Relaxed structures: Sc3GeSe2

A uniaxial stress strained Sc3GeSe2 along [100]. Positive strain is tensile. Indices refer to the conventional cell of the ordered crystal (Immm). On the cubic axes of the simpler crystal in which Ge and Se aren't told apart, [100] is of the type <110>. The atoms and the rest of the lattice relaxed, so that the only stress is the imposed one.

Sc3GeSe2 (Immm), relaxed in LDA (VASP):
{"group": "Immm", "cell": {"a": 3.794, "b": 5.355, "c": 11.419}, "sites": [["Ge", "2d", 0, 0.5, 0], ["Sc", "2a", 0, 0, 0], ["Sc", "4i", 0, 0, 0.3396], ["Se", "4j", 0, 0.5, 0.3317]]}

Sc3GeSe2 (Immm), relaxed in rSCAN (GPAW):
{"group": "Immm", "cell": {"a": 3.871, "b": 5.457, "c": 11.683}, "sites": [["Ge", "2d", 0, 0.5, 0], ["Sc", "2a", 0, 0, 0], ["Sc", "4i", 0, 0, 0.3425], ["Se", "4j", 0, 0.5, 0.3311]]}

Sc3GeSe2 (Immm), relaxed in TM (VASP):
{"group": "Immm", "cell": {"a": 3.851, "b": 5.436, "c": 11.623}, "sites": [["Ge", "2d", 0, 0.5, 0], ["Sc", "2a", 0, 0, 0], ["Sc", "4i", 0, 0, 0.3416], ["Se", "4j", 0, 0.5, 0.3309]]}

Sc3GeSe2 (Immm), relaxed in HSE12 (our DFT code):
{"group": "Immm", "cell": {"a": 3.873, "b": 5.438, "c": 11.658}, "sites": [["Ge", "2d", 0, 0.5, 0], ["Sc", "2a", 0, 0, 0], ["Sc", "4i", 0, 0, 0.3427], ["Se", "4j", 0, 0.5, 0.3309]]}

Sc3GeSe2 (Immm), relaxed in HSE06 (our DFT code):
{"group": "Immm", "cell": {"a": 3.875, "b": 5.444, "c": 11.665}, "sites": [["Ge", "2d", 0, 0.5, 0], ["Sc", "2a", 0, 0, 0], ["Sc", "4i", 0, 0, 0.3423], ["Se", "4j", 0, 0.5, 0.331]]}

Sc3GeSe2 (Immm), -3% uniaxial strain along [100], relaxed in r2SCAN (our DFT code):
{"group": "Immm", "cell": {"a": 3.761, "b": 5.478, "c": 11.849}, "sites": [["Ge", "2d", 0, 0.5, 0], ["Sc", "2a", 0, 0, 0], ["Sc", "4i", 0, 0, 0.342], ["Se", "4j", 0, 0.5, 0.3309]]}

Sc3GeSe2 (Immm), -3% uniaxial strain along [100], relaxed in PBEsol (our DFT code):
{"group": "Immm", "cell": {"a": 3.715, "b": 5.415, "c": 11.707}, "sites": [["Ge", "2d", 0, 0.5, 0], ["Sc", "2a", 0, 0, 0], ["Sc", "4i", 0, 0, 0.3396], ["Se", "4j", 0, 0.5, 0.3314]]}

Sc3GeSe2 (Immm), -3% uniaxial strain along [100], relaxed in TM (VASP):
{"group": "Immm", "cell": {"a": 3.736, "b": 5.448, "c": 11.801}, "sites": [["Ge", "2d", 0, 0.5, 0], ["Sc", "2a", 0, 0, 0], ["Sc", "4i", 0, 0, 0.3405], ["Se", "4j", 0, 0.5, 0.3309]]}

Sc3GeSe2 (Immm), -3% uniaxial strain along [100], relaxed in HSE12 (our DFT code):
{"group": "Immm", "cell": {"a": 3.756, "b": 5.452, "c": 11.81}, "sites": [["Ge", "2d", 0, 0.5, 0], ["Sc", "2a", 0, 0, 0], ["Sc", "4i", 0, 0, 0.3422], ["Se", "4j", 0, 0.5, 0.3308]]}

Sc3GeSe2 (Immm), -3% uniaxial strain along [100], relaxed in HSE06 (our DFT code):
{"group": "Immm", "cell": {"a": 3.758, "b": 5.456, "c": 11.819}, "sites": [["Ge", "2d", 0, 0.5, 0], ["Sc", "2a", 0, 0, 0], ["Sc", "4i", 0, 0, 0.3418], ["Se", "4j", 0, 0.5, 0.3309]]}

Sc3GeSe2 (Immm), -3% uniaxial strain along [100], relaxed in LDA (CP2K):
{"group": "Immm", "cell": {"a": 3.677, "b": 5.361, "c": 11.587}, "sites": [["Ge", "2d", 0, 0.5, 0], ["Sc", "2a", 0, 0, 0], ["Sc", "4i", 0, 0, 0.3391], ["Se", "4j", 0, 0.5, 0.3316]]}

Sc3GeSe2 (Immm), -1.5% uniaxial strain along [100], relaxed in r2SCAN (our DFT code):
{"group": "Immm", "cell": {"a": 3.819, "b": 5.472, "c": 11.771}, "sites": [["Ge", "2d", 0, 0.5, 0], ["Sc", "2a", 0, 0, 0], ["Sc", "4i", 0, 0, 0.3424], ["Se", "4j", 0, 0.5, 0.331]]}

Sc3GeSe2 (Immm), -1.5% uniaxial strain along [100], relaxed in PBEsol (our DFT code):
{"group": "Immm", "cell": {"a": 3.772, "b": 5.41, "c": 11.617}, "sites": [["Ge", "2d", 0, 0.5, 0], ["Sc", "2a", 0, 0, 0], ["Sc", "4i", 0, 0, 0.3399], ["Se", "4j", 0, 0.5, 0.3315]]}

Sc3GeSe2 (Immm), -1.5% uniaxial strain along [100], relaxed in TM (VASP):
{"group": "Immm", "cell": {"a": 3.794, "b": 5.441, "c": 11.721}, "sites": [["Ge", "2d", 0, 0.5, 0], ["Sc", "2a", 0, 0, 0], ["Sc", "4i", 0, 0, 0.3414], ["Se", "4j", 0, 0.5, 0.3309]]}

Sc3GeSe2 (Immm), -1.5% uniaxial strain along [100], relaxed in HSE12 (our DFT code):
{"group": "Immm", "cell": {"a": 3.814, "b": 5.445, "c": 11.732}, "sites": [["Ge", "2d", 0, 0.5, 0], ["Sc", "2a", 0, 0, 0], ["Sc", "4i", 0, 0, 0.3424], ["Se", "4j", 0, 0.5, 0.3308]]}

Sc3GeSe2 (Immm), -1.5% uniaxial strain along [100], relaxed in HSE06 (our DFT code):
{"group": "Immm", "cell": {"a": 3.817, "b": 5.45, "c": 11.739}, "sites": [["Ge", "2d", 0, 0.5, 0], ["Sc", "2a", 0, 0, 0], ["Sc", "4i", 0, 0, 0.3421], ["Se", "4j", 0, 0.5, 0.3309]]}

Sc3GeSe2 (Immm), -1.5% uniaxial strain along [100], relaxed in LDA (CP2K):
{"group": "Immm", "cell": {"a": 3.734, "b": 5.356, "c": 11.497}, "sites": [["Ge", "2d", 0, 0.5, 0], ["Sc", "2a", 0, 0, 0], ["Sc", "4i", 0, 0, 0.3394], ["Se", "4j", 0, 0.5, 0.3317]]}

Sc3GeSe2 (Immm), +1.5% uniaxial strain along [100], relaxed in r2SCAN (our DFT code):
{"group": "Immm", "cell": {"a": 3.935, "b": 5.457, "c": 11.63}, "sites": [["Ge", "2d", 0, 0.5, 0], ["Sc", "2a", 0, 0, 0], ["Sc", "4i", 0, 0, 0.343], ["Se", "4j", 0, 0.5, 0.3311]]}

Sc3GeSe2 (Immm), +1.5% uniaxial strain along [100], relaxed in PBEsol (our DFT code):
{"group": "Immm", "cell": {"a": 3.887, "b": 5.398, "c": 11.452}, "sites": [["Ge", "2d", 0, 0.5, 0], ["Sc", "2a", 0, 0, 0], ["Sc", "4i", 0, 0, 0.3404], ["Se", "4j", 0, 0.5, 0.3315]]}

Sc3GeSe2 (Immm), +1.5% uniaxial strain along [100], relaxed in TM (VASP):
{"group": "Immm", "cell": {"a": 3.909, "b": 5.432, "c": 11.55}, "sites": [["Ge", "2d", 0, 0.5, 0], ["Sc", "2a", 0, 0, 0], ["Sc", "4i", 0, 0, 0.3416], ["Se", "4j", 0, 0.5, 0.331]]}

Sc3GeSe2 (Immm), +1.5% uniaxial strain along [100], relaxed in HSE12 (our DFT code):
{"group": "Immm", "cell": {"a": 3.93, "b": 5.432, "c": 11.592}, "sites": [["Ge", "2d", 0, 0.5, 0], ["Sc", "2a", 0, 0, 0], ["Sc", "4i", 0, 0, 0.343], ["Se", "4j", 0, 0.5, 0.3309]]}

Sc3GeSe2 (Immm), +1.5% uniaxial strain along [100], relaxed in HSE06 (our DFT code):
{"group": "Immm", "cell": {"a": 3.933, "b": 5.437, "c": 11.596}, "sites": [["Ge", "2d", 0, 0.5, 0], ["Sc", "2a", 0, 0, 0], ["Sc", "4i", 0, 0, 0.3426], ["Se", "4j", 0, 0.5, 0.331]]}

Sc3GeSe2 (Immm), +1.5% uniaxial strain along [100], relaxed in LDA (CP2K):
{"group": "Immm", "cell": {"a": 3.848, "b": 5.346, "c": 11.333}, "sites": [["Ge", "2d", 0, 0.5, 0], ["Sc", "2a", 0, 0, 0], ["Sc", "4i", 0, 0, 0.34], ["Se", "4j", 0, 0.5, 0.3318]]}

Sc3GeSe2 (Immm), +3% uniaxial strain along [100], relaxed in r2SCAN (our DFT code):
{"group": "Immm", "cell": {"a": 3.993, "b": 5.449, "c": 11.566}, "sites": [["Ge", "2d", 0, 0.5, 0], ["Sc", "2a", 0, 0, 0], ["Sc", "4i", 0, 0, 0.3434], ["Se", "4j", 0, 0.5, 0.3311]]}

Sc3GeSe2 (Immm), +3% uniaxial strain along [100], relaxed in PBEsol (our DFT code):
{"group": "Immm", "cell": {"a": 3.945, "b": 5.392, "c": 11.376}, "sites": [["Ge", "2d", 0, 0.5, 0], ["Sc", "2a", 0, 0, 0], ["Sc", "4i", 0, 0, 0.3407], ["Se", "4j", 0, 0.5, 0.3316]]}

Sc3GeSe2 (Immm), +3% uniaxial strain along [100], relaxed in LDA (VASP):
{"group": "Immm", "cell": {"a": 3.908, "b": 5.343, "c": 11.256}, "sites": [["Ge", "2d", 0, 0.5, 0], ["Sc", "2a", 0, 0, 0], ["Sc", "4i", 0, 0, 0.34], ["Se", "4j", 0, 0.5, 0.3318]]}

Sc3GeSe2 (Immm), +3% uniaxial strain along [100], relaxed in rSCAN (GPAW):
{"group": "Immm", "cell": {"a": 3.987, "b": 5.442, "c": 11.548}, "sites": [["Ge", "2d", 0, 0.5, 0], ["Sc", "2a", 0, 0, 0], ["Sc", "4i", 0, 0, 0.3432], ["Se", "4j", 0, 0.5, 0.3312]]}

Sc3GeSe2 (Immm), +3% uniaxial strain along [100], relaxed in TM (VASP):
{"group": "Immm", "cell": {"a": 3.967, "b": 5.425, "c": 11.474}, "sites": [["Ge", "2d", 0, 0.5, 0], ["Sc", "2a", 0, 0, 0], ["Sc", "4i", 0, 0, 0.3421], ["Se", "4j", 0, 0.5, 0.331]]}

Sc3GeSe2 (Immm), +3% uniaxial strain along [100], relaxed in HSE12 (our DFT code):
{"group": "Immm", "cell": {"a": 3.988, "b": 5.424, "c": 11.528}, "sites": [["Ge", "2d", 0, 0.5, 0], ["Sc", "2a", 0, 0, 0], ["Sc", "4i", 0, 0, 0.3433], ["Se", "4j", 0, 0.5, 0.3309]]}

Sc3GeSe2 (Immm), +3% uniaxial strain along [100], relaxed in HSE06 (our DFT code):
{"group": "Immm", "cell": {"a": 3.991, "b": 5.429, "c": 11.531}, "sites": [["Ge", "2d", 0, 0.5, 0], ["Sc", "2a", 0, 0, 0], ["Sc", "4i", 0, 0, 0.343], ["Se", "4j", 0, 0.5, 0.331]]}

Sc3GeSe2 (Immm), +3% uniaxial strain along [100], other dimensions held, relaxed in r2SCAN (our DFT code):
{"group": "Immm", "cell": {"a": 3.993, "b": 5.465, "c": 11.698}, "sites": [["Ge", "2d", 0, 0.5, 0], ["Sc", "2a", 0, 0, 0], ["Sc", "4i", 0, 0, 0.3441], ["Se", "4j", 0, 0.5, 0.331]]}

Sc3GeSe2 (Immm), +3% uniaxial strain along [100], other dimensions held, relaxed in PBEsol (our DFT code):
{"group": "Immm", "cell": {"a": 3.945, "b": 5.404, "c": 11.533}, "sites": [["Ge", "2d", 0, 0.5, 0], ["Sc", "2a", 0, 0, 0], ["Sc", "4i", 0, 0, 0.3415], ["Se", "4j", 0, 0.5, 0.3314]]}

Sc3GeSe2 (Immm), +3% uniaxial strain along [100], other dimensions held, relaxed in TM (VASP):
{"group": "Immm", "cell": {"a": 3.967, "b": 5.435, "c": 11.622}, "sites": [["Ge", "2d", 0, 0.5, 0], ["Sc", "2a", 0, 0, 0], ["Sc", "4i", 0, 0, 0.343], ["Se", "4j", 0, 0.5, 0.3308]]}

Sc3GeSe2 (Immm), +3% uniaxial strain along [100], other dimensions held, relaxed in HSE12 (our DFT code):
{"group": "Immm", "cell": {"a": 3.988, "b": 5.438, "c": 11.66}, "sites": [["Ge", "2d", 0, 0.5, 0], ["Sc", "2a", 0, 0, 0], ["Sc", "4i", 0, 0, 0.344], ["Se", "4j", 0, 0.5, 0.3308]]}

Sc3GeSe2 (Immm), +3% uniaxial strain along [100], other dimensions held, relaxed in HSE06 (our DFT code):
{"group": "Immm", "cell": {"a": 3.991, "b": 5.444, "c": 11.666}, "sites": [["Ge", "2d", 0, 0.5, 0], ["Sc", "2a", 0, 0, 0], ["Sc", "4i", 0, 0, 0.3437], ["Se", "4j", 0, 0.5, 0.3309]]}

Sc3GeSe2 (Immm), +3% uniaxial strain along [100], other dimensions held, relaxed in LDA (CP2K):
{"group": "Immm", "cell": {"a": 3.904, "b": 5.351, "c": 11.412}, "sites": [["Ge", "2d", 0, 0.5, 0], ["Sc", "2a", 0, 0, 0], ["Sc", "4i", 0, 0, 0.3409], ["Se", "4j", 0, 0.5, 0.3317]]}
